Computed properties of Ca4La4IrRu (I4/mmm)

Ca4La4IrRu was built from Ca2La2Ru (P4/mmm) by replacing 50% of the Ru by Ir in an ordered pattern.

Method
r2SCAN: meta-GGA DFT (our DFT code), gave the structure
HSE06: hybrid DFT (our DFT code), relaxed for itself
PBEsol: plane-wave DFT (our DFT code), relaxed for itself
PET-OMAD-S: machine-learned potential, relaxed for itself

Computing times, on virtual CPUs of a shared Intel Xeon server
Method | k-points | One run
r2SCAN (our DFT code) | 5×5×5 | 1.9 min on 1 CPU
PBEsol (our DFT code) | 5×5×5 | 68 s on 1 CPU
r2SCAN+SOC (our DFT code) | 5×5×5 | 3.2 min on 2 CPUs
mBEEF (VASP) | 5×5×5 | not given
HSE06 (our DFT code) | 5×5×5 | 1.8 min on 8 CPUs
PET-OMAD-S | n/a | under 1 s on 1 CPU
PBEsol+DMFT (w2dynamics) | 6×6×6 | not given
One run is the wall time to compute the 10-atom cell from scratch, at fixed geometry with those k-points, plus any analysis of its bands, orbitals and charges, which differs between methods. DMFT's k-points and times are for primitive cells, which can have fewer atoms, and one run covers its bands and all the iterations of its loop.

HSE06 tends to make a metal's bands too wide and its moments too large, so a GGA is often nearer to measurement. The density of states is a broadened average over interpolated bands, and can be 20% or more from the value at the Fermi level itself.

Properties
Property | r2SCAN | HSE06 | PBEsol | PET-OMAD-S
Formation energy (eV/atom) | −0.258 | −0.264 | −0.170 | −0.187
Volume per atom (Å³) | 36.59 | 36.76 | 34.91 | 35.16
Bulk modulus (GPa) | n/a | 37 | 39 | 39
Density of states within 0.4 eV of E_F (states/eV per atom) | 0.88 | 0.73 | 0.96 | n/a
Shear modulus (GPa) | n/a | 19 | 19 | 13
Debye temperature from elasticity (K) | n/a | 204 | 200 | 171

It has no band gap in r2SCAN. It has none in HSE06 either. Dynamical mean-field theory (PBEsol+DMFT in w2dynamics; U = 4.7 eV and J = 0.62 eV on Ru d; no 4f states) describes the paramagnet at 600 K. Such results depend on U and J. The paramagnet is a Fermi liquid. It has a mass enhancement of 1.0 and no large unscreened d moment.

Stability
At 0 K, r2SCAN finds it unstable, with imaginary vibration at the zone centre (down to 46i cm⁻¹).

Structure
The crystal is tetragonal (I4/mmm). Its primitive cell in fractional coordinates:
a, b, c = 7.862, 7.862, 8.121 Å; α, β, γ = 118.95°, 118.95°, 90°
Ca 0.0021 0.0021 0.0042
Ca 0.4979 0.4979 0.9958
Ca 0 0.5 0
Ca 0.5 0 0
Ir 0.25 0.25 0.5
Ru 0.75 0.75 0.5
La 0.5033 0.9967 0.5
La 0.9967 0.5033 0.5
La 0.9967 0.9967 0.5
La 0.5033 0.5033 0.5